Magnetic moments of InNiZrF7 (Cmcm)

The starting structure is that of TlMnZrF7 (Cmcm), with Mn replaced by Ni, and Tl replaced by In.

Method
VASP relaxed the atoms and the lattice in PBE+U, with PBE PAW potentials (F, Ni_pv, Zr_sv, In_d), a 520 eV cutoff, Gaussian smearing of 0.05 eV, U = 6.2 eV on Ni d and 4×4×3 k-points along the computed cell's own vectors. r2SCAN was run once at that geometry, with no U, from the same starting spins. The spins are collinear and spin–orbit coupling is left out, so no moment has an orbital part. An atom's moment is the part within a sphere round it, so the atoms' moments needn't add up to the cell's. In a test, such moments on V to Ni lay typically 0.2 to 0.4 μB from measured ordered moments. In a test, a search of spin orders like the one below ended with antiparallel spins for three in four known antiferromagnets, and with parallel ones for seven in eight ferromagnets.

Computing times, on virtual CPUs of a shared Intel Xeon server
Method | k-points | Work | Runs | Total CPU time
PBE+U (VASP) | 4×4×3 | 1 cell of 20 atoms, relaxed | 4 | 1.8 h
r2SCAN (VASP) | 4×4×3 | 1 cell of 20 atoms, fixed geometry | 1 | 78 min
A total includes any relaxation, mostly from another method's geometry, and further runs for band edges, spin states, other properties or references, whose cells and meshes can differ.

A machine-learned potential finds that the relaxed structure, once disturbed, distorts and gains about 21 meV per atom or more. The PBE+U formation energy is against the pure elements, each relaxed by the same method but with no U on Ni. It includes the fitted corrections of Wang et al. (2021) that the Materials Project uses: −0.462 eV for each F and −2.541 eV for each Ni. In a test on known compounds, such values lay typically 0.05 eV per atom from measured enthalpies, and over 0.18 in one case of ten. It doesn't show whether the crystal is stable against other compounds.

Structure
The crystal is orthorhombic, Cmcm (No. 63), with a = 6.570 Å, b = 11.329 Å, c = 8.092 Å. These and the sites are of the conventional cell, and the computed one has 20 atoms.

Element | Site | Position | Spin moment in PBE+U (μB) | Spin moment in r2SCAN (μB)
F | 8g | 0.3033, 0.1347, 1/4 | 0.00 | 0.01
F | 8f | 0, 0.1898, 0.5023 | 0.02 | 0.03
F | 8g | 0.1891, 0.3376, 1/4 | 0.02 | 0.03
F | 4c | 0, 0.0003, 3/4 | 0.02 | 0.03
Ni | 4c | 0, 0.1786, 3/4 | 1.86 | 1.79
Zr | 4c | 0, 0.1832, 1/4 | 0.01 | 0.01
In | 4b | 0, 1/2, 0 | 0.00 | 0.00

Results
Net spin moment of the 20-atom cell: PBE+U gives 4.00 μB, r2SCAN gives 4.00 μB
Formation energy: PBE+U gives −3.131 eV/atom
Volume: PBE+U gives 15.06 Å³ per atom

In PBE+U the state given has parallel spins, and a gap at the computed k-points. Its spins started with sizes of 3 μB on Ni. The crystal was first relaxed from a start with parallel spins, and one other pattern of signs was then tried at that geometry. The first state is the one given. The other had antiparallel spins that cancel, and lay within 1 meV per atom of Ni of it, above or below. So small a difference leaves the true order open. The relaxation kept the symmetry of the atoms and their starting spins. Any distortions of under 0.02 Å were then averaged out.